Relaxed structures: Y2Cu6Al

In Y2Cu6Al, one Y atom in 6 was replaced by Sc or Er. All runs used one cell of 27 atoms, in which the atoms and the lattice relaxed.

Y2Cu6Al (P-3m1), relaxed in r2SCAN (our DFT code):
{"group": "P-3m1", "cell": {"a": 5.427, "c": 5.62}, "sites": [["Al", "1a", 0, 0, 0], ["Cu", "6i", 0.1793, 0.3585, 0.6594], ["Y", "2d", "1/3", "2/3", 0.1561]]}

Y2Cu6Al (P-3m1), relaxed in PBEsol (VASP):
{"group": "P-3m1", "cell": {"a": 5.396, "c": 5.576}, "sites": [["Al", "1a", 0, 0, 0], ["Cu", "6i", 0.1792, 0.3583, 0.6603], ["Y", "2d", "1/3", "2/3", 0.1556]]}

Y2Cu6Al (P-3m1), relaxed in r2SCAN+SOC (our DFT code):
{"group": "P-3m1", "cell": {"a": 5.427, "c": 5.62}, "sites": [["Al", "1a", 0, 0, 0], ["Cu", "6i", 0.1793, 0.3585, 0.6593], ["Y", "2d", "1/3", "2/3", 0.1561]]}

Y2Cu6Al (started in P-3m1), relaxed in HSE06 (our DFT code):
{"group": "P-3", "cell": {"a": 5.522, "c": 5.614}, "sites": [["Al", "1a", 0, 0, 0], ["Cu", "6g", 0.18, 0.8196, 0.6605], ["Y", "2d", "1/3", "2/3", 0.1565]]}

Sc substituting for Y in Y2Cu6Al (P-3m1), 1 in 6, relaxed in r2SCAN (our DFT code):
{"group": "R3", "cell": {"a": 9.33, "c": 16.853}, "sites": [["Al", "9b", 0.0004, 0.6657, 0], ["Cu", "9b", 0, 0.8468, 0.5541], ["Cu", "9b", 0.0019, 0.8469, 0.2196], ["Cu", "9b", 0.0086, 0.4929, 0.1124], ["Cu", "9b", 0.1513, 0.3346, 0.7806], ["Cu", "9b", 0.1569, 0.1548, 0.8856], ["Cu", "9b", 0.1617, 0.3403, 0.1126], ["Sc", "3a", 0, 0, 0.3849], ["Y", "3a", 0, 0, 0.0521], ["Y", "3a", 0, 0, 0.7205], ["Y", "9b", 0.0025, 0.335, 0.9491]]}

Sc substituting for Y in Y2Cu6Al (P-3m1), 1 in 6, relaxed in PBEsol (VASP):
{"group": "R3", "cell": {"a": 9.279, "c": 16.738}, "sites": [["Al", "9b", 0.0003, 0.6658, 0.6667], ["Cu", "9b", 0.0018, 0.8467, 0.8866], ["Cu", "9b", 0.0083, 0.493, 0.7789], ["Cu", "9b", 0.1513, 0.3346, 0.447], ["Cu", "9b", 0.1534, 0.1534, 0.2211], ["Cu", "9b", 0.1568, 0.1547, 0.5526], ["Cu", "9b", 0.1615, 0.34, 0.779], ["Sc", "3a", 0, 0, 0.0513], ["Y", "3a", 0, 0, 0.387], ["Y", "3a", 0, 0, 0.7187], ["Y", "9b", 0.0024, 0.3349, 0.6159]]}

Sc substituting for Y in Y2Cu6Al (P-3m1), 1 in 6, relaxed in r2SCAN+SOC (our DFT code):
{"group": "R3", "cell": {"a": 9.328, "c": 16.856}, "sites": [["Al", "9b", 0.0005, 0.6657, 0], ["Cu", "9b", 0, 0.8468, 0.554], ["Cu", "9b", 0.0018, 0.8469, 0.2196], ["Cu", "9b", 0.0085, 0.4928, 0.1124], ["Cu", "9b", 0.1513, 0.3346, 0.7806], ["Cu", "9b", 0.1569, 0.1548, 0.8857], ["Cu", "9b", 0.1616, 0.3402, 0.1126], ["Sc", "3a", 0, 0, 0.3849], ["Y", "3a", 0, 0, 0.0521], ["Y", "3a", 0, 0, 0.7205], ["Y", "9b", 0.0025, 0.335, 0.9491]]}

Sc substituting for Y in Y2Cu6Al (P-3m1), 1 in 6, relaxed in HSE06 (our DFT code):
{"group": "R3", "cell": {"a": 9.492, "c": 16.833}, "sites": [["Al", "9b", 0.0012, 0.6678, 0.3333], ["Cu", "9b", 0.0016, 0.848, 0.2204], ["Cu", "9b", 0.0083, 0.4913, 0.112], ["Cu", "9b", 0.151, 0.3348, 0.7803], ["Cu", "9b", 0.1523, 0.1523, 0.5542], ["Cu", "9b", 0.156, 0.1538, 0.8861], ["Cu", "9b", 0.1604, 0.3394, 0.1122], ["Sc", "3a", 0, 0, 0.3852], ["Y", "3a", 0, 0, 0.052], ["Y", "3a", 0, 0, 0.7204], ["Y", "9b", 0.0026, 0.3354, 0.949]]}
